Relaxed structures: Hf2CN

One point defect at a time was put into Hf2CN: N-on-C antisite; Hf vacancy (next to 2 C and 4 N). The perfect cell has 32 atoms. Its lattice was held, and the atoms relaxed.

Hf2CN (P4/mmm), relaxed in r2SCAN (VASP):
{"group": "P4/mmm", "cell": {"a": 3.234, "c": 4.57}, "sites": [["C", "1d", 0.5, 0.5, 0.5], ["Hf", "1b", 0, 0, 0.5], ["Hf", "1c", 0.5, 0.5, 0], ["N", "1a", 0, 0, 0]]}

A neutral N-on-C antisite in Hf2CN (P4/mmm), 32-atom cell, relaxed in r2SCAN (VASP):
{"group": "I4/mmm", "cell": {"a": 9.146, "c": 9.141}, "sites": [["C", "2b", 0, 0, 0.5], ["C", "4c", 0, 0.5, 0], ["C", "8h", 0.2488, 0.2488, 0], ["Hf", "4d", 0, 0.5, 0.25], ["Hf", "4e", 0, 0, 0.2535], ["Hf", "8f", 0.25, 0.25, 0.25], ["Hf", "8i", 0, 0.2523, 0], ["Hf", "8j", 0, 0.2501, 0.5], ["N", "2a", 0, 0, 0], ["N", "16n", 0, 0.2486, 0.2489]]}

A neutral N-on-C antisite in Hf2CN (P4/mmm), 32-atom cell, relaxed in PBEsol (VASP):
{"group": "I4/mmm", "cell": {"a": 9.098, "c": 9.093}, "sites": [["C", "2b", 0, 0, 0.5], ["C", "4c", 0, 0.5, 0], ["C", "8h", 0.249, 0.249, 0], ["Hf", "4d", 0, 0.5, 0.25], ["Hf", "4e", 0, 0, 0.2527], ["Hf", "8f", 0.25, 0.25, 0.25], ["Hf", "8i", 0, 0.2518, 0], ["Hf", "8j", 0, 0.2501, 0.5], ["N", "2a", 0, 0, 0], ["N", "16n", 0, 0.2488, 0.2491]]}

A neutral Hf vacancy (next to 2 C and 4 N) in Hf2CN (P4/mmm), 32-atom cell, relaxed in r2SCAN (VASP):
{"group": "I4/mmm", "cell": {"a": 9.146, "c": 9.141}, "sites": [["C", "4d", 0, 0.5, 0.25], ["C", "4e", 0, 0, 0.2389], ["C", "8f", 0.25, 0.25, 0.25], ["Hf", "2a", 0, 0, 0], ["Hf", "4c", 0, 0.5, 0], ["Hf", "8h", 0.2436, 0.2436, 0.5], ["Hf", "16n", 0, 0.2468, 0.2526], ["N", "8i", 0, 0.2511, 0], ["N", "8j", 0, 0.2627, 0.5]]}

A neutral Hf vacancy (next to 2 C and 4 N) in Hf2CN (P4/mmm), 32-atom cell, relaxed in PBEsol (VASP):
{"group": "I4/mmm", "cell": {"a": 9.098, "c": 9.093}, "sites": [["C", "4d", 0, 0.5, 0.25], ["C", "4e", 0, 0, 0.2401], ["C", "8f", 0.25, 0.25, 0.25], ["Hf", "2a", 0, 0, 0], ["Hf", "4c", 0, 0.5, 0], ["Hf", "8h", 0.2443, 0.2443, 0.5], ["Hf", "16n", 0, 0.2472, 0.2526], ["N", "8i", 0, 0.2511, 0], ["N", "8j", 0, 0.2615, 0.5]]}
